Relaxed structures: RhCo6

In RhCo6, one Co atom in 30 (site 2 of 3) was replaced by Al or Ni. All runs used one cell of 35 atoms, in which the atoms and the lattice relaxed.

RhCo6 (I4/mmm), spin-polarized, relaxed in PBEsol:
{"group": "I4/mmm", "cell": {"a": 2.52, "c": 24.179}, "sites": [["Co", "4e", 0, 0, 0.1461], ["Co", "4e", 0, 0, 0.2845], ["Co", "4e", 0, 0, 0.4225], ["Rh", "2a", 0, 0, 0]]}

Al substituting for Co (site 2 of 3) in RhCo6 (I4/mmm), 1 in 30, spin-polarized, relaxed in PBEsol:
{"group": "I4", "cell": {"a": 5.65, "c": 24.185}, "sites": [["Al", "2a", 0, 0, 0.1154], ["Co", "2a", 0, 0, 0.253], ["Co", "2a", 0, 0, 0.5452], ["Co", "2a", 0, 0, 0.6856], ["Co", "2a", 0, 0, 0.8229], ["Co", "2a", 0, 0, 0.978], ["Co", "8c", 0.0921, 0.7056, 0.6154], ["Co", "8c", 0.099, 0.7013, 0.3228], ["Co", "8c", 0.0992, 0.6994, 0.7543], ["Co", "8c", 0.0999, 0.6994, 0.4772], ["Co", "8c", 0.1023, 0.694, 0.1859], ["Co", "8c", 0.1024, 0.6945, 0.0448], ["Rh", "2a", 0, 0, 0.3998], ["Rh", "8c", 0.0997, 0.7002, 0.8998]]}

Ni substituting for Co (site 2 of 3) in RhCo6 (I4/mmm), 1 in 30, spin-polarized, relaxed in PBEsol:
{"group": "I4", "cell": {"a": 5.637, "c": 24.161}, "sites": [["Co", "2a", 0, 0, 0.0225], ["Co", "2a", 0, 0, 0.1777], ["Co", "2a", 0, 0, 0.4537], ["Co", "2a", 0, 0, 0.7462], ["Co", "2a", 0, 0, 0.8845], ["Co", "8c", 0.0995, 0.7001, 0.9538], ["Co", "8c", 0.0996, 0.7, 0.6776], ["Co", "8c", 0.0998, 0.7002, 0.5225], ["Co", "8c", 0.1002, 0.6997, 0.3846], ["Co", "8c", 0.1004, 0.6996, 0.246], ["Co", "8c", 0.1005, 0.7003, 0.8155], ["Ni", "2a", 0, 0, 0.3154], ["Rh", "2a", 0, 0, 0.6001], ["Rh", "8c", 0.0999, 0.7001, 0.1]]}
